Relaxed structures: Al3N2As

The outermost plane of As on both faces of a (100) film of Al3N2As was replaced by P or Sb. The film has 36 atoms in its cell. They relaxed, at the in-plane lattice that an earlier step gave it.

A (100) film of Al3N2As, about 10 Å thick (on the ordered crystal's own axes), relaxed in PBE:
36
Lattice="10.3494 0 0 0 4.8233 0 0 0 21.2484" pbc="T T F"
As 0 3.569 5.707
Al 5.175 3.054 6.705
N 3.403 3.517 6.723
N 6.946 3.517 6.723
Al 1.907 2.491 6.778
Al 8.442 2.491 6.778
Al 0 0.267 7.801
As 5.175 1.112 8.039
N 1.743 1.142 8.116
N 8.606 1.142 8.116
Al 3.155 4.64 8.192
Al 7.194 4.64 8.192
As 0 3.566 9.671
Al 1.99 2.179 9.789
Al 8.359 2.179 9.789
Al 5.175 2.807 9.821
N 3.361 3.563 9.845
N 6.989 3.563 9.845
Al 0 0.395 11.427
N 1.814 1.152 11.403
N 8.536 1.152 11.403
Al 3.184 4.59 11.46
Al 7.165 4.59 11.46
As 5.175 1.154 11.577
Al 2.02 2.229 13.056
Al 8.33 2.229 13.056
N 3.432 3.554 13.132
N 6.918 3.554 13.132
As 0 3.524 13.209
Al 5.175 2.678 13.448
Al 3.267 0.08 14.47
Al 7.082 0.08 14.47
Al 0 0.642 14.543
N 1.771 1.105 14.526
N 8.578 1.105 14.526
As 5.175 1.157 15.541

A (100) film of Al3N2As, about 10 Å thick (on the ordered crystal's own axes), with P for the outermost As, relaxed in PBE:
36
Lattice="10.3494 0 0 0 4.8233 0 0 0 22.8339" pbc="T T F"
P 0 3.562 6.664
Al 5.175 3.061 7.484
N 3.394 3.512 7.511
N 6.956 3.512 7.511
Al 1.878 2.513 7.588
Al 8.471 2.513 7.588
Al 0 0.243 8.613
As 5.175 1.112 8.808
N 1.734 1.14 8.907
N 8.615 1.14 8.907
Al 3.154 4.644 8.976
Al 7.196 4.644 8.976
As 0 3.563 10.495
Al 1.989 2.175 10.585
Al 8.361 2.175 10.585
Al 5.175 2.808 10.594
N 3.359 3.562 10.63
N 6.99 3.562 10.63
Al 0 0.396 12.24
N 1.816 1.15 12.204
N 8.534 1.15 12.204
Al 3.186 4.586 12.249
Al 7.163 4.586 12.249
As 5.175 1.151 12.339
Al 2.021 2.232 13.858
Al 8.328 2.232 13.858
N 3.441 3.552 13.927
N 6.909 3.552 13.927
As 0 3.523 14.026
Al 5.175 2.655 14.221
Al 3.297 0.101 15.246
Al 7.053 0.101 15.246
Al 0 0.649 15.35
N 1.781 1.1 15.323
N 8.568 1.1 15.323
P 5.175 1.151 16.17

A (100) film of Al3N2As, about 10 Å thick (on the ordered crystal's own axes), with Sb for the outermost As, relaxed in PBE:
36
Lattice="10.3494 0 0 0 4.8233 0 0 0 22.8339" pbc="T T F"
Sb 0 3.566 6.214
Al 1.976 2.442 7.538
Al 8.374 2.442 7.538
Al 5.175 3.047 7.527
N 3.422 3.531 7.527
N 6.928 3.531 7.527
Al 0 0.318 8.551
N 1.762 1.145 8.913
As 5.175 1.115 8.877
N 8.588 1.145 8.913
Al 3.159 4.634 9.005
Al 7.191 4.634 9.005
As 0 3.575 10.396
Al 1.992 2.189 10.574
Al 8.357 2.189 10.574
Al 5.175 2.802 10.655
N 3.365 3.566 10.654
N 6.985 3.566 10.654
Al 0 0.39 12.179
N 1.81 1.155 12.18
N 8.54 1.155 12.18
Al 3.183 4.6 12.26
Al 7.167 4.6 12.26
As 5.175 1.164 12.438
Al 2.016 2.223 13.829
Al 8.334 2.223 13.829
N 3.413 3.557 13.921
N 6.936 3.557 13.921
As 0 3.527 13.957
Al 5.175 2.73 14.283
Al 3.199 0.03 15.296
Al 7.15 0.03 15.296
Al 0 0.635 15.307
N 1.753 1.12 15.307
N 8.596 1.12 15.307
Sb 5.175 1.155 16.62
